Ti2W2C3 (I4/mmm)

The starting structure is that of Nb4N3 (I4/mmm), with N replaced by C and Nb replaced by equal parts of Ti and W in one ordered arrangement.

How was it computed?
r2SCAN: meta-GGA DFT (our DFT code), gave the structure
PBEsol: plane-wave DFT (our DFT code), relaxed for itself

Computing times, on virtual CPUs of a shared AMD EPYC server
Method | k-points | One run
r2SCAN (our DFT code) | 12×12×12 | 62 s on 1 CPU
PBEsol (our DFT code) | 12×12×12 | 41 s on 1 CPU
MS-B86bl (VASP) | 12×12×12 | not given
LAK (VASP) | 12×12×12 | not given
HSE06 (our DFT code) | 10×10×10 | 55 s on 8 CPUs
PBEsol+DMFT (w2dynamics) | 12×12×12 | not given
One run is the wall time to compute the 7-atom cell from scratch, at fixed geometry with those k-points, plus any analysis of its bands, orbitals and charges, which differs between methods. DMFT's k-points and times are for primitive cells, which can have fewer atoms, and one run covers its bands and all the iterations of its loop.

The formation energy's elemental references include diamond-cubic C. The resistivity is only the part that phonons cause in a perfect, ordered crystal, by the Boltzmann equation with harmonic phonons and no thermal expansion. In tests, half of 74 compounds measured 1.1 to 2 times r2SCAN's value, or 1.2 to 2.1 times PBEsol's, in part from their defects. A quarter measured more, carbides often several times as much, and a few about a third less than was computed. Spin-orbit coupling is left out, and can matter with W: in tests with Ta, W, Re, Ir and Pt, leaving it out put the resistivity 4 to 36% low. With a mean free path under about 3 nm a real metal's resistivity begins to saturate. That is left out, and may be why PBEsol puts titanium's and vanadium's about 25% high. Vanadium's is 60% high in r2SCAN, which makes its coupling too strong. The mean over directions is the inverse of the mean conductivity, and is near a polycrystal's value.

What does the calculation predict?
Formation energy (eV/atom): r2SCAN gives −0.462, PBEsol gives −0.453
Volume per atom (Å³): r2SCAN gives 11.49, PBEsol gives 11.29
Resistivity from phonons at 300 K (mean over directions), in μΩ cm: r2SCAN gives 43.3, PBEsol gives 33.8
Bulk modulus (GPa): PBEsol gives 278

It has no band gap in r2SCAN, and the states at the Fermi level are mainly Ti d and W d. It has none in HSE06 either. Dynamical mean-field theory (PBEsol+DMFT in w2dynamics; U = 3.7 eV and J = 0.57 eV on Ti d) describes the paramagnet at 600 K. Such results depend on U and J. The paramagnet is a Fermi liquid. It has a mass enhancement of 1.1 and no large unscreened d moment.

What is known of its stability?
At 0 K, r2SCAN finds no imaginary vibration in a supercell of 448 atoms.

Where are the atoms?
The crystal is tetragonal (I4/mmm). Its primitive cell in fractional coordinates:
a, b, c = 5.308, 5.308, 5.308 Å; α, β, γ = 132.21°, 132.21°, 69.89°
C 0.25 0.75 0.5
C 0.75 0.25 0.5
C 0 0 0
Ti 0 0.5 0.5
Ti 0.5 0 0.5
W 0.7693 0.7693 0
W 0.2307 0.2307 0